Relaxed structures: CaZrF6

In CaZrF6, one Ca atom in 4 was replaced by Na or Sr. All runs used one cell of 32 atoms, in which the atoms and the lattice relaxed.

CaZrF6 (Cmme), relaxed in r2SCAN:
{"group": "Cmme", "cell": {"a": 7.502, "b": 10.551, "c": 5.173}, "sites": [["Ca", "4g", 0, 0.25, 0.5307], ["F", "8m", 0, 0.0845, 0.8407], ["F", "16o", 0.1818, 0.1289, 0.2709], ["Zr", "4a", 0.25, 0, 0]]}

CaZrF6 (Cmme), relaxed in PBEsol:
{"group": "Cmme", "cell": {"a": 7.483, "b": 10.519, "c": 5.166}, "sites": [["Ca", "4g", 0, 0.25, 0.5283], ["F", "8m", 0, 0.0846, 0.8408], ["F", "16o", 0.1818, 0.1289, 0.2709], ["Zr", "4a", 0.25, 0, 0]]}

CaZrF6 (Cmme), relaxed in r2SCAN+rVV10:
{"group": "Cmme", "cell": {"a": 7.471, "b": 10.515, "c": 5.149}, "sites": [["Ca", "4g", 0, 0.25, 0.5328], ["F", "8m", 0, 0.0845, 0.8403], ["F", "16o", 0.1816, 0.1292, 0.2717], ["Zr", "4a", 0.25, 0, 0]]}

Na substituting for Ca in CaZrF6 (Cmme), 1 in 4, spin-polarized, relaxed in r2SCAN:
{"group": "Imm2", "cell": {"a": 7.447, "b": 10.63, "c": 10.37}, "sites": [["Ca", "2a", 0, 0, 0.2324], ["Ca", "2b", 0, 0.5, 0.2644], ["Ca", "2b", 0, 0.5, 0.7657], ["F", "4d", 0, 0.1668, 0.0807], ["F", "4d", 0, 0.17, 0.5756], ["F", "4d", 0, 0.3367, 0.4155], ["F", "4d", 0, 0.3373, 0.9231], ["F", "8e", 0.1786, 0.1234, 0.8677], ["F", "8e", 0.1794, 0.3768, 0.1384], ["F", "8e", 0.1812, 0.38, 0.6337], ["F", "8e", 0.1825, 0.1213, 0.3628], ["Na", "2a", 0, 0, 0.7306], ["Zr", "8e", 0.2488, 0.2475, 0.5017]]}

Na substituting for Ca in CaZrF6 (Cmme), 1 in 4, spin-polarized, relaxed in PBEsol:
{"group": "Imm2", "cell": {"a": 7.439, "b": 10.593, "c": 10.368}, "sites": [["Ca", "2a", 0, 0, 0.2342], ["Ca", "2a", 0, 0, 0.7365], ["Ca", "2b", 0, 0.5, 0.7665], ["F", "4d", 0, 0.1628, 0.583], ["F", "4d", 0, 0.1636, 0.0777], ["F", "4d", 0, 0.3295, 0.4249], ["F", "4d", 0, 0.3345, 0.9198], ["F", "8e", 0.1787, 0.1235, 0.863], ["F", "8e", 0.1814, 0.12, 0.365], ["F", "8e", 0.1816, 0.3768, 0.1321], ["F", "8e", 0.1823, 0.3789, 0.6368], ["Na", "2b", 0, 0.5, 0.268], ["Zr", "8e", 0.2484, 0.251, 0.4991]]}

Na substituting for Ca in CaZrF6 (Cmme), 1 in 4, spin-polarized, relaxed in r2SCAN+rVV10:
{"group": "Imm2", "cell": {"a": 7.415, "b": 10.586, "c": 10.312}, "sites": [["Ca", "2a", 0, 0, 0.2313], ["Ca", "2b", 0, 0.5, 0.2657], ["Ca", "2b", 0, 0.5, 0.7669], ["F", "4d", 0, 0.1666, 0.0808], ["F", "4d", 0, 0.1691, 0.5763], ["F", "4d", 0, 0.3363, 0.4155], ["F", "4d", 0, 0.3375, 0.923], ["F", "8e", 0.178, 0.1229, 0.8669], ["F", "8e", 0.1791, 0.3771, 0.139], ["F", "8e", 0.1809, 0.3803, 0.6341], ["F", "8e", 0.1825, 0.1209, 0.3623], ["Na", "2a", 0, 0, 0.729], ["Zr", "8e", 0.2488, 0.2476, 0.5017]]}

Sr substituting for Ca in CaZrF6 (Cmme), 1 in 4, relaxed in r2SCAN:
{"group": "Imm2", "cell": {"a": 7.515, "b": 10.666, "c": 10.418}, "sites": [["Ca", "2a", 0, 0, 0.2345], ["Ca", "2a", 0, 0, 0.7371], ["Ca", "2b", 0, 0.5, 0.7624], ["F", "4d", 0, 0.1623, 0.5816], ["F", "4d", 0, 0.1677, 0.0792], ["F", "4d", 0, 0.3239, 0.4247], ["F", "4d", 0, 0.3337, 0.9189], ["F", "8e", 0.1818, 0.3785, 0.6327], ["F", "8e", 0.1832, 0.1205, 0.3636], ["F", "8e", 0.1842, 0.3788, 0.1329], ["F", "8e", 0.1851, 0.1211, 0.8656], ["Sr", "2b", 0, 0.5, 0.2777], ["Zr", "8e", 0.2499, 0.2523, 0.0001]]}

Sr substituting for Ca in CaZrF6 (Cmme), 1 in 4, relaxed in PBEsol:
{"group": "Imm2", "cell": {"a": 7.496, "b": 10.622, "c": 10.41}, "sites": [["Ca", "2a", 0, 0, 0.2389], ["Ca", "2b", 0, 0.5, 0.262], ["Ca", "2b", 0, 0.5, 0.7638], ["F", "4d", 0, 0.1662, 0.081], ["F", "4d", 0, 0.1749, 0.575], ["F", "4d", 0, 0.3329, 0.9212], ["F", "4d", 0, 0.3376, 0.4187], ["F", "8e", 0.182, 0.1215, 0.367], ["F", "8e", 0.183, 0.3793, 0.6362], ["F", "8e", 0.1842, 0.1214, 0.8672], ["F", "8e", 0.1851, 0.3789, 0.1346], ["Sr", "2a", 0, 0, 0.7237], ["Zr", "8e", 0.2498, 0.248, 0]]}

Sr substituting for Ca in CaZrF6 (Cmme), 1 in 4, relaxed in r2SCAN+rVV10:
{"group": "Imm2", "cell": {"a": 7.483, "b": 10.637, "c": 10.361}, "sites": [["Ca", "2a", 0, 0, 0.2366], ["Ca", "2b", 0, 0.5, 0.2636], ["Ca", "2b", 0, 0.5, 0.7668], ["F", "4d", 0, 0.1661, 0.0814], ["F", "4d", 0, 0.1768, 0.576], ["F", "4d", 0, 0.3319, 0.9202], ["F", "4d", 0, 0.3378, 0.4181], ["F", "8e", 0.1814, 0.1211, 0.3672], ["F", "8e", 0.1832, 0.38, 0.637], ["F", "8e", 0.184, 0.1207, 0.8665], ["F", "8e", 0.1847, 0.3791, 0.1345], ["Sr", "2a", 0, 0, 0.7209], ["Zr", "8e", 0.2498, 0.2474, 0.9999]]}
